Relaxed structures: PbCdSSe

Films of PbCdSSe with (11-20) faces were cut to different thicknesses. Each has the bulk's composition, and bare surfaces. The in-plane lattice was held at the bulk's, and all atoms relaxed.

The (11-20) surface of PbCdSSe (R3m), 4.1 Å film, relaxed in PBEsol (Quantum ESPRESSO):
8
Lattice="7.0407 -0.0006 0 -2.357 6.6514 0 0 0 15.0379" pbc="T T F"
Se 1.299 1.284 6.385
Pb 5.788 3.459 6.516
S 3.472 5.266 6.655
Cd 1.151 6.617 7.352
Cd 2.329 3.292 7.686
S 4.651 1.941 8.383
Pb 6.966 0.133 8.522
Se 0.121 4.61 8.653

The (11-20) surface of PbCdSSe (R3m), 6.1 Å film, relaxed in PBEsol (Quantum ESPRESSO):
12
Lattice="7.0407 -0.0006 0 -2.357 6.6514 0 0 0 17.0758" pbc="T T F"
Se 2.2 1.755 6.107
Pb 4.651 3.169 6.133
S 3.569 5.587 6.424
Cd 1.28 6.405 6.947
Pb 0.086 0.078 8.538
S 4.915 1.882 8.538
Cd 1.961 2.774 8.538
Se 0.084 4.663 8.538
Cd 1.28 6.405 10.129
S 3.569 5.587 10.651
Pb 4.651 3.169 10.943
Se 2.2 1.755 10.969

The (11-20) surface of PbCdSSe (R3m), 8.2 Å film, relaxed in PBEsol (Quantum ESPRESSO):
16
Lattice="7.0407 -0.0006 0 -2.357 6.6514 0 0 0 19.1136" pbc="T T F"
Se 1.356 1.278 6.098
Pb 5.747 3.514 6.33
S 3.363 5.147 6.352
Cd 3.592 0.023 6.93
Cd 2.287 3.217 7.562
S 4.656 1.957 8.201
Pb 6.976 0.042 8.267
Se 0.156 4.773 8.411
Se 1.334 1.447 10.702
Pb 5.797 3.368 10.847
S 3.477 5.282 10.912
Cd 1.108 6.543 11.552
Cd 2.413 3.349 12.183
Pb 6.926 0.188 12.784
S 4.542 1.821 12.762
Se 0.177 4.603 13.016
